Relaxed structures: HfTi2MoN4

In HfTi2MoN4, every Mo atom was replaced by V, Zr or Nb. Each began in the structure of HfTi2MoN4, and the atoms and the lattice relaxed within its symmetry.

HfTi2MoN4 (P3m1), relaxed in r2SCAN (our DFT code):
{"group": "P3m1", "cell": {"a": 2.957, "c": 10.71}, "sites": [["Hf", "1b", "1/3", "2/3", 0.3838], ["Mo", "1a", 0, 0, 0.1189], ["N", "1c", "2/3", "1/3", 0.2415], ["N", "1c", "2/3", "1/3", 0.5123], ["N", "1c", "2/3", "1/3", 0.7508], ["N", "1c", "2/3", "1/3", 0.9955], ["Ti", "1a", 0, 0, 0.6318], ["Ti", "1b", "1/3", "2/3", 0.8655]]}

HfTi2MoN4 (P3m1), relaxed in PBEsol (our DFT code):
{"group": "P3m1", "cell": {"a": 2.942, "c": 10.61}, "sites": [["Hf", "1b", "1/3", "2/3", 0.3835], ["Mo", "1a", 0, 0, 0.1188], ["N", "1c", "2/3", "1/3", 0.2412], ["N", "1c", "2/3", "1/3", 0.5121], ["N", "1c", "2/3", "1/3", 0.7512], ["N", "1c", "2/3", "1/3", 0.9951], ["Ti", "1a", 0, 0, 0.632], ["Ti", "1b", "1/3", "2/3", 0.8661]]}

HfTi2MoN4 (P3m1), relaxed in LDA (VASP):
{"group": "P3m1", "cell": {"a": 2.923, "c": 10.534}, "sites": [["Hf", "1b", "1/3", "2/3", 0.3835], ["Mo", "1a", 0, 0, 0.1189], ["N", "1c", "2/3", "1/3", 0.2422], ["N", "1c", "2/3", "1/3", 0.5116], ["N", "1c", "2/3", "1/3", 0.751], ["N", "1c", "2/3", "1/3", 0.9949], ["Ti", "1a", 0, 0, 0.6319], ["Ti", "1b", "1/3", "2/3", 0.8661]]}

HfTi2MoN4 (P3m1), relaxed in revTPSS (VASP):
{"group": "P3m1", "cell": {"a": 2.959, "c": 10.694}, "sites": [["Hf", "1b", "1/3", "2/3", 0.3832], ["Mo", "1a", 0, 0, 0.1197], ["N", "1c", "2/3", "1/3", 0.2435], ["N", "1c", "2/3", "1/3", 0.5103], ["N", "1c", "2/3", "1/3", 0.7503], ["N", "1c", "2/3", "1/3", 0.9953], ["Ti", "1a", 0, 0, 0.631], ["Ti", "1b", "1/3", "2/3", 0.8668]]}

HfTi2MoN4 (P3m1), relaxed in mBEEF (VASP):
{"group": "P3m1", "cell": {"a": 2.946, "c": 10.665}, "sites": [["Hf", "1b", "1/3", "2/3", 0.3837], ["Mo", "1a", 0, 0, 0.1198], ["N", "1c", "2/3", "1/3", 0.243], ["N", "1c", "2/3", "1/3", 0.5105], ["N", "1c", "2/3", "1/3", 0.7501], ["N", "1c", "2/3", "1/3", 0.9965], ["Ti", "1a", 0, 0, 0.6308], ["Ti", "1b", "1/3", "2/3", 0.8655]]}

HfTi2VN4 (P3m1), relaxed in PBEsol (our DFT code):
{"group": "P3m1", "cell": {"a": 2.925, "c": 10.36}, "sites": [["Hf", "1b", "1/3", "2/3", 0.3754], ["N", "1c", "2/3", "1/3", 0.0014], ["N", "1c", "2/3", "1/3", 0.2362], ["N", "1c", "2/3", "1/3", 0.5092], ["N", "1c", "2/3", "1/3", 0.7534], ["Ti", "1a", 0, 0, 0.632], ["Ti", "1b", "1/3", "2/3", 0.8738], ["V", "1a", 0, 0, 0.1186]]}

HfTi2VN4 (P3m1), relaxed in LDA (VASP):
{"group": "P3m1", "cell": {"a": 2.904, "c": 10.285}, "sites": [["Hf", "1b", "1/3", "2/3", 0.3753], ["N", "1c", "2/3", "1/3", 0.0016], ["N", "1c", "2/3", "1/3", 0.2364], ["N", "1c", "2/3", "1/3", 0.5087], ["N", "1c", "2/3", "1/3", 0.7534], ["Ti", "1a", 0, 0, 0.6319], ["Ti", "1b", "1/3", "2/3", 0.8739], ["V", "1a", 0, 0, 0.1187]]}

HfTi2VN4 (P3m1), relaxed in revTPSS (VASP):
{"group": "P3m1", "cell": {"a": 2.943, "c": 10.451}, "sites": [["Hf", "1b", "1/3", "2/3", 0.3754], ["N", "1c", "2/3", "1/3", 0.0019], ["N", "1c", "2/3", "1/3", 0.238], ["N", "1c", "2/3", "1/3", 0.5074], ["N", "1c", "2/3", "1/3", 0.7526], ["Ti", "1a", 0, 0, 0.631], ["Ti", "1b", "1/3", "2/3", 0.8741], ["V", "1a", 0, 0, 0.1195]]}

HfTi2VN4 (P3m1), relaxed in mBEEF (VASP):
{"group": "P3m1", "cell": {"a": 2.933, "c": 10.42}, "sites": [["Hf", "1b", "1/3", "2/3", 0.3757], ["N", "1c", "2/3", "1/3", 0.0013], ["N", "1c", "2/3", "1/3", 0.2392], ["N", "1c", "2/3", "1/3", 0.5075], ["N", "1c", "2/3", "1/3", 0.7522], ["Ti", "1a", 0, 0, 0.6307], ["Ti", "1b", "1/3", "2/3", 0.8733], ["V", "1a", 0, 0, 0.1201]]}

HfTi2ZrN4 (P3m1), relaxed in PBEsol (our DFT code):
{"group": "P3m1", "cell": {"a": 3.037, "c": 10.501}, "sites": [["Hf", "1b", "1/3", "2/3", 0.3818], ["N", "1c", "2/3", "1/3", 0.2523], ["N", "1c", "2/3", "1/3", 0.5111], ["N", "1c", "2/3", "1/3", 0.7493], ["N", "1c", "2/3", "1/3", 0.9871], ["Ti", "1a", 0, 0, 0.6315], ["Ti", "1b", "1/3", "2/3", 0.8679], ["Zr", "1a", 0, 0, 0.119]]}

HfTi2ZrN4 (P3m1), relaxed in LDA (VASP):
{"group": "P3m1", "cell": {"a": 3.016, "c": 10.433}, "sites": [["Hf", "1b", "1/3", "2/3", 0.3822], ["N", "1c", "2/3", "1/3", 0.253], ["N", "1c", "2/3", "1/3", 0.511], ["N", "1c", "2/3", "1/3", 0.7491], ["N", "1c", "2/3", "1/3", 0.9867], ["Ti", "1a", 0, 0, 0.6315], ["Ti", "1b", "1/3", "2/3", 0.8676], ["Zr", "1a", 0, 0, 0.119]]}

HfTi2ZrN4 (P3m1), relaxed in revTPSS (VASP):
{"group": "P3m1", "cell": {"a": 3.054, "c": 10.58}, "sites": [["Hf", "1b", "1/3", "2/3", 0.3816], ["N", "1c", "2/3", "1/3", 0.253], ["N", "1c", "2/3", "1/3", 0.5096], ["N", "1c", "2/3", "1/3", 0.7491], ["N", "1c", "2/3", "1/3", 0.9881], ["Ti", "1a", 0, 0, 0.6307], ["Ti", "1b", "1/3", "2/3", 0.8683], ["Zr", "1a", 0, 0, 0.1196]]}

HfTi2ZrN4 (P3m1), relaxed in mBEEF (VASP):
{"group": "P3m1", "cell": {"a": 3.043, "c": 10.556}, "sites": [["Hf", "1b", "1/3", "2/3", 0.3815], ["N", "1c", "2/3", "1/3", 0.2536], ["N", "1c", "2/3", "1/3", 0.5088], ["N", "1c", "2/3", "1/3", 0.7489], ["N", "1c", "2/3", "1/3", 0.9884], ["Ti", "1a", 0, 0, 0.6301], ["Ti", "1b", "1/3", "2/3", 0.8689], ["Zr", "1a", 0, 0, 0.1199]]}

HfTi2NbN4 (P3m1), relaxed in PBEsol (our DFT code):
{"group": "P3m1", "cell": {"a": 2.981, "c": 10.537}, "sites": [["Hf", "1b", "1/3", "2/3", 0.3821], ["N", "1c", "2/3", "1/3", 0.2459], ["N", "1c", "2/3", "1/3", 0.5109], ["N", "1c", "2/3", "1/3", 0.7503], ["N", "1c", "2/3", "1/3", 0.9931], ["Nb", "1a", 0, 0, 0.1189], ["Ti", "1a", 0, 0, 0.6316], ["Ti", "1b", "1/3", "2/3", 0.8672]]}

HfTi2NbN4 (P3m1), relaxed in LDA (VASP):
{"group": "P3m1", "cell": {"a": 2.96, "c": 10.465}, "sites": [["Hf", "1b", "1/3", "2/3", 0.3822], ["N", "1c", "2/3", "1/3", 0.2464], ["N", "1c", "2/3", "1/3", 0.5106], ["N", "1c", "2/3", "1/3", 0.7501], ["N", "1c", "2/3", "1/3", 0.993], ["Nb", "1a", 0, 0, 0.119], ["Ti", "1a", 0, 0, 0.6315], ["Ti", "1b", "1/3", "2/3", 0.8671]]}

HfTi2NbN4 (P3m1), relaxed in revTPSS (VASP):
{"group": "P3m1", "cell": {"a": 3.002, "c": 10.644}, "sites": [["Hf", "1b", "1/3", "2/3", 0.3826], ["N", "1c", "2/3", "1/3", 0.2489], ["N", "1c", "2/3", "1/3", 0.5095], ["N", "1c", "2/3", "1/3", 0.7492], ["N", "1c", "2/3", "1/3", 0.9922], ["Nb", "1a", 0, 0, 0.1198], ["Ti", "1a", 0, 0, 0.6307], ["Ti", "1b", "1/3", "2/3", 0.8672]]}

HfTi2NbN4 (P3m1), relaxed in mBEEF (VASP):
{"group": "P3m1", "cell": {"a": 2.982, "c": 10.588}, "sites": [["Hf", "1b", "1/3", "2/3", 0.382], ["N", "1c", "2/3", "1/3", 0.2473], ["N", "1c", "2/3", "1/3", 0.5088], ["N", "1c", "2/3", "1/3", 0.7495], ["N", "1c", "2/3", "1/3", 0.9943], ["Nb", "1a", 0, 0, 0.12], ["Ti", "1a", 0, 0, 0.6303], ["Ti", "1b", "1/3", "2/3", 0.8678]]}

HfTi2ZrN4 (P3m1), held on the lattice of HfTi2MoN4, relaxed in r2SCAN (our DFT code):
{"group": "P3m1", "cell": {"a": 2.957, "c": 10.71}, "sites": [["Hf", "1b", "1/3", "2/3", 0.3822], ["N", "1c", "2/3", "1/3", 0.2533], ["N", "1c", "2/3", "1/3", 0.5123], ["N", "1c", "2/3", "1/3", 0.7489], ["N", "1c", "2/3", "1/3", 0.9852], ["Ti", "1a", 0, 0, 0.6316], ["Ti", "1b", "1/3", "2/3", 0.8675], ["Zr", "1a", 0, 0, 0.119]]}

HfTi2ZrN4 (P3m1), held on the lattice of HfTi2MoN4, relaxed in PBEsol (our DFT code):
{"group": "P3m1", "cell": {"a": 2.942, "c": 10.61}, "sites": [["Hf", "1b", "1/3", "2/3", 0.3823], ["N", "1c", "2/3", "1/3", 0.2526], ["N", "1c", "2/3", "1/3", 0.5129], ["N", "1c", "2/3", "1/3", 0.7491], ["N", "1c", "2/3", "1/3", 0.9851], ["Ti", "1a", 0, 0, 0.6319], ["Ti", "1b", "1/3", "2/3", 0.8674], ["Zr", "1a", 0, 0, 0.1187]]}

HfTi2ZrN4 (P3m1), held on the lattice of HfTi2MoN4, relaxed in LDA (VASP):
{"group": "P3m1", "cell": {"a": 2.923, "c": 10.534}, "sites": [["Hf", "1b", "1/3", "2/3", 0.3827], ["N", "1c", "2/3", "1/3", 0.2533], ["N", "1c", "2/3", "1/3", 0.5128], ["N", "1c", "2/3", "1/3", 0.7489], ["N", "1c", "2/3", "1/3", 0.9847], ["Ti", "1a", 0, 0, 0.632], ["Ti", "1b", "1/3", "2/3", 0.8669], ["Zr", "1a", 0, 0, 0.1187]]}

HfTi2ZrN4 (P3m1), held on the lattice of HfTi2MoN4, relaxed in revTPSS (VASP):
{"group": "P3m1", "cell": {"a": 2.959, "c": 10.694}, "sites": [["Hf", "1b", "1/3", "2/3", 0.382], ["N", "1c", "2/3", "1/3", 0.2534], ["N", "1c", "2/3", "1/3", 0.5112], ["N", "1c", "2/3", "1/3", 0.7489], ["N", "1c", "2/3", "1/3", 0.9863], ["Ti", "1a", 0, 0, 0.631], ["Ti", "1b", "1/3", "2/3", 0.8678], ["Zr", "1a", 0, 0, 0.1194]]}

HfTi2ZrN4 (P3m1), held on the lattice of HfTi2MoN4, relaxed in mBEEF (VASP):
{"group": "P3m1", "cell": {"a": 2.946, "c": 10.665}, "sites": [["Hf", "1b", "1/3", "2/3", 0.382], ["N", "1c", "2/3", "1/3", 0.2542], ["N", "1c", "2/3", "1/3", 0.5111], ["N", "1c", "2/3", "1/3", 0.7486], ["N", "1c", "2/3", "1/3", 0.9857], ["Ti", "1a", 0, 0, 0.631], ["Ti", "1b", "1/3", "2/3", 0.8677], ["Zr", "1a", 0, 0, 0.1197]]}
